Relaxed structures: TiCoNiAl

The Al and Ti atoms of TiCoNiAl were arranged in different patterns on the sites that they share. All patterns used one cell of 16 atoms with 8 of these sites, and the atoms and the lattice relaxed.

TiCoNiAl (F-43m), spin-polarized, relaxed in PBEsol:
{"group": "F-43m", "cell": {"a": 5.798}, "sites": [["Al", "4b", 0, 0, 0.5], ["Co", "4c", 0.25, 0.25, 0.25], ["Ni", "4d", 0.25, 0.25, 0.75], ["Ti", "4a", 0, 0, 0]]}

TiCoNiAl (P42/mmc), relaxed in PBEsol:
{"group": "P4_2/mmc", "cell": {"a": 4.151, "c": 5.654}, "sites": [["Al", "2e", 0, 0, 0.25], ["Co", "2c", 0, 0.5, 0], ["Ni", "2d", 0, 0.5, 0.5], ["Ti", "2f", 0.5, 0.5, 0.25]]}

TiCoNiAl (P4/nmm), relaxed in PBEsol:
{"group": "P4/nmm", "origin": 2, "cell": {"a": 4.147, "c": 5.712}, "sites": [["Al", "2b", 0.25, 0.75, 0.5], ["Co", "2c", 0.25, 0.25, 0.2367], ["Ni", "2c", 0.25, 0.25, 0.736], ["Ti", "2a", 0.25, 0.75, 0]]}
